Relaxed structures: TaNb2Ru9

Biaxial strain was applied to TaNb2Ru9 in the (10-10) plane. Positive strain is tensile. Indices refer to the conventional cell of the ordered crystal (P-3m1). On the cubic axes of the simpler crystal in which Nb and Ta aren't told apart, (10-10) is of the type {211}. The atoms and the rest of the lattice relaxed, so that the only stress is the imposed one.

TaNb2Ru9 (P-3m1), -0.8% biaxial strain in the (10-10) plane, relaxed in PBEsol (VASP):
{"group": "C2/m", "cell": {"a": 9.49, "b": 5.402, "c": 6.62, "beta": 90.29}, "sites": [["Nb", "4i", 0.1666, 0.5, 0.8335], ["Ru", "2d", 0, 0.5, 0.5], ["Ru", "4f", 0.25, 0.25, 0.5], ["Ru", "4i", 0.1667, 0, 0.8335], ["Ru", "8j", 0.0834, 0.25, 0.1665], ["Ta", "2c", 0, 0, 0.5]]}

TaNb2Ru9 (P-3m1), -1.6% biaxial strain in the (10-10) plane, relaxed in PBEsol (VASP):
{"group": "C2/m", "cell": {"a": 9.55, "b": 5.359, "c": 6.567, "beta": 90.6}, "sites": [["Nb", "4i", 0.1665, 0.5, 0.8334], ["Ru", "2d", 0, 0.5, 0.5], ["Ru", "4f", 0.25, 0.25, 0.5], ["Ru", "4i", 0.1668, 0, 0.8335], ["Ru", "8j", 0.0834, 0.25, 0.1665], ["Ta", "2c", 0, 0, 0.5]]}

TaNb2Ru9 (P-3m1), -2.4% biaxial strain in the (10-10) plane, relaxed in PBEsol (VASP):
{"group": "C2/m", "cell": {"a": 9.615, "b": 5.315, "c": 6.513, "beta": 90.96}, "sites": [["Nb", "4i", 0.1664, 0.5, 0.8334], ["Ru", "2d", 0, 0.5, 0.5], ["Ru", "4f", 0.25, 0.25, 0.5], ["Ru", "4i", 0.1669, 0, 0.8336], ["Ru", "8j", 0.0834, 0.25, 0.1664], ["Ta", "2c", 0, 0, 0.5]]}

TaNb2Ru9 (P-3m1), -2.4% biaxial strain in the (10-10) plane, other dimensions held, relaxed in PBEsol (VASP):
{"group": "C2/m", "cell": {"a": 9.433, "b": 5.315, "c": 6.514, "beta": 90.0}, "sites": [["Nb", "4i", 0.1666, 0.5, 0.1667], ["Ru", "2d", 0, 0.5, 0.5], ["Ru", "4f", 0.25, 0.25, 0.5], ["Ru", "4i", 0.1668, 0, 0.1664], ["Ru", "8j", 0.0834, 0.2501, 0.8336], ["Ta", "2c", 0, 0, 0.5]]}
